Relaxed structures: Y4Ag

Films of Y4Ag with (101) faces were cut to different thicknesses. Each has the bulk's composition, and bare surfaces. The in-plane lattice was held at the bulk's, and all atoms relaxed.

The (101) surface of Y4Ag (I4/mmm), 3.5 Å film, relaxed in r2SCAN (VASP):
5
Lattice="11.9429 0.0277 0 -0.5428 3.532 0 0 0 15.8995" pbc="T T F"
Y 5.303 2.623 6.626
Y 8.357 1.284 7.804
Ag 10.849 3.475 7.95
Y 1.941 2.106 8.095
Y 4.994 0.768 9.273

The (101) surface of Y4Ag (I4/mmm), 3.5 Å film, relaxed in PBEsol (VASP):
5
Lattice="11.558 0.0001 0 -0.5333 3.4704 0 0 0 15.8995" pbc="T T F"
Y 5.117 2.563 6.634
Y 8.093 1.244 7.807
Ag 10.491 3.389 7.95
Y 1.865 2.063 8.093
Y 4.841 0.744 9.266

The (101) surface of Y4Ag (I4/mmm), 6.9 Å film, relaxed in r2SCAN (VASP):
10
Lattice="11.9429 0.0277 0 -0.5428 3.532 0 0 0 19.3691" pbc="T T F"
Y 1.484 2.036 7.019
Y 5.357 2.631 6.967
Ag 11.386 3.558 8.525
Y 9.026 1.387 8.564
Y 3.612 0.555 9.202
Y 6.134 2.75 10.167
Y 0.72 1.918 10.805
Ag 9.76 3.308 10.845
Y 4.389 0.675 12.402
Y 8.262 1.27 12.35

The (101) surface of Y4Ag (I4/mmm), 6.9 Å film, relaxed in PBEsol (VASP):
10
Lattice="11.558 0.0001 0 -0.5333 3.4704 0 0 0 19.3691" pbc="T T F"
Y 1.512 2.009 6.975
Y 5.323 2.594 7.032
Ag 10.999 3.466 8.487
Y 8.654 1.33 8.696
Y 3.548 0.545 9.109
Y 5.877 2.679 10.261
Y 0.77 1.895 10.673
Ag 9.451 3.229 10.882
Y 4.102 0.63 12.337
Y 7.913 1.216 12.394

The (101) surface of Y4Ag (I4/mmm), 10.4 Å film, relaxed in r2SCAN (VASP):
15
Lattice="11.9429 0.0277 0 -0.5428 3.532 0 0 0 22.8388" pbc="T T F"
Y 1.855 2.093 6.678
Y 5.832 2.704 7.23
Ag 11.289 3.543 7.896
Y 3.791 0.583 9.003
Y 9.137 1.404 9.067
Y 0.669 1.91 10.046
Y 6.071 2.741 10.513
Ag 10.297 3.39 11.419
Y 3.123 0.48 12.325
Y 8.526 1.31 12.793
Y 0.058 1.817 13.772
Y 5.404 2.638 13.836
Ag 9.305 3.238 14.943
Y 3.363 0.517 15.609
Y 7.34 1.128 16.161

The (101) surface of Y4Ag (I4/mmm), 10.4 Å film, relaxed in PBEsol (VASP):
15
Lattice="11.558 0.0001 0 -0.5333 3.4704 0 0 0 22.8388" pbc="T T F"
Y 1.723 2.041 6.687
Y 5.786 2.665 7.302
Ag 10.831 3.441 7.936
Y 3.691 0.567 8.926
Y 8.777 1.349 9.192
Y 0.703 1.884 10.027
Y 5.786 2.665 10.609
Ag 9.958 3.307 11.419
Y 3.106 0.477 12.229
Y 8.189 1.258 12.811
Y 0.114 1.794 13.647
Y 5.2 2.575 13.913
Ag 9.085 3.172 14.902
Y 3.105 0.477 15.536
Y 7.168 1.102 16.152
